Relaxed structures: SnTiNb2S8

Sheets with different numbers of (100) layers were taken from layered SnTiNb2S8, stacked as in the bulk. Indices refer to the conventional cell of the ordered crystal (Cm). Each sheet stands free in vacuum, and its atoms and in-plane lattice relaxed.

SnTiNb2S8 (Cm), relaxed in rVV10:
{"group": "Cm", "cell": {"a": 13.11, "b": 3.499, "c": 12.35, "beta": 118.05}, "sites": [["Nb", "2a", 0.0028, 0, 0.4987], ["Nb", "2a", 0.4963, 0, 0.2667], ["S", "2a", 0.1222, 0, 0.2417], ["S", "2a", 0.1272, 0, 0.7262], ["S", "2a", 0.1281, 0.5, 0.9662], ["S", "2a", 0.1349, 0.5, 0.4891], ["S", "2a", 0.3632, 0.5, 0.2723], ["S", "2a", 0.3723, 0, 0.516], ["S", "2a", 0.3746, 0, 0.0347], ["S", "2a", 0.378, 0.5, 0.7573], ["Sn", "2a", 0.0013, 0, 0.9967], ["Ti", "2a", 0.499, 0, 0.7344]]}

A sheet of SnTiNb2S8 (Cm), 1 layer, relaxed in r2SCAN+D3(BJ):
12
Lattice="3.4595 0 0 0 12.141 0 0 0 16.1521" pbc="T T F"
S 1.73 7.011 6.504
S 1.73 1.158 6.619
S 0 4.069 6.625
S 0 9.982 6.661
Nb 0 6.105 8.031
Sn 0 0.049 8.069
Ti 1.73 3.191 8.093
Nb 1.73 8.884 8.08
S 0 2.184 9.486
S 1.73 5.112 9.526
S 1.73 10.993 9.495
S 0 8.037 9.607

A sheet of SnTiNb2S8 (Cm), 1 layer, relaxed in rVV10:
12
Lattice="3.5032 0 0 0 12.3425 0 0 0 16.1521" pbc="T T F"
S 1.752 7.133 6.498
S 1.752 1.231 6.592
S 0 4.141 6.619
S 0 10.127 6.634
Sn 0 0.054 8.046
Nb 0 6.186 8.022
Ti 1.752 3.245 8.116
Nb 1.752 9.047 8.088
S 0 2.236 9.509
S 1.752 5.202 9.545
S 1.752 11.136 9.51
S 0 8.147 9.616

A sheet of SnTiNb2S8 (Cm), 2 layers, relaxed in r2SCAN+D3(BJ):
24
Lattice="3.4553 0 0 0 12.1357 0 0 0 21.9405" pbc="T T F"
S 1.728 7.015 6.518
S 1.728 1.163 6.58
S 0 4.077 6.617
S 0 9.954 6.645
Sn 0 0.031 8.004
Nb 0 6.104 8.042
Ti 1.728 3.194 8.08
Nb 1.728 8.882 8.102
S 0 2.161 9.449
S 1.728 5.093 9.529
S 1.728 10.999 9.464
S 0 8.025 9.621
S 0 4.001 12.297
S 1.728 1.055 12.405
S 0 10.259 12.436
S 1.728 6.971 12.475
Nb 1.728 3.082 13.813
Ti 0 0.183 13.873
Nb 0 5.856 13.875
Sn 1.728 9.176 13.908
S 0 2.089 15.316
S 0 7.964 15.314
S 1.728 11.321 15.285
S 1.728 5.004 15.405

A sheet of SnTiNb2S8 (Cm), 2 layers, relaxed in rVV10:
24
Lattice="3.5007 0 0 0 12.3408 0 0 0 21.9405" pbc="T T F"
S 1.75 7.143 6.516
S 1.75 1.238 6.552
S 0 4.159 6.613
S 0 10.102 6.626
Sn 0 0.039 7.98
Nb 0 6.202 8.042
Ti 1.75 3.254 8.097
Nb 1.75 9.051 8.122
S 0 2.218 9.472
S 1.75 5.189 9.549
S 1.75 11.151 9.489
S 0 8.143 9.646
S 0 4.062 12.285
S 1.75 1.078 12.384
S 1.75 7.061 12.45
S 0 10.475 12.401
Nb 1.75 3.113 13.807
Ti 0 0.186 13.876
Nb 0 5.956 13.879
Sn 1.75 9.332 13.895
S 0 2.122 15.33
S 0 8.054 15.329
S 1.75 11.528 15.297
S 1.75 5.065 15.416
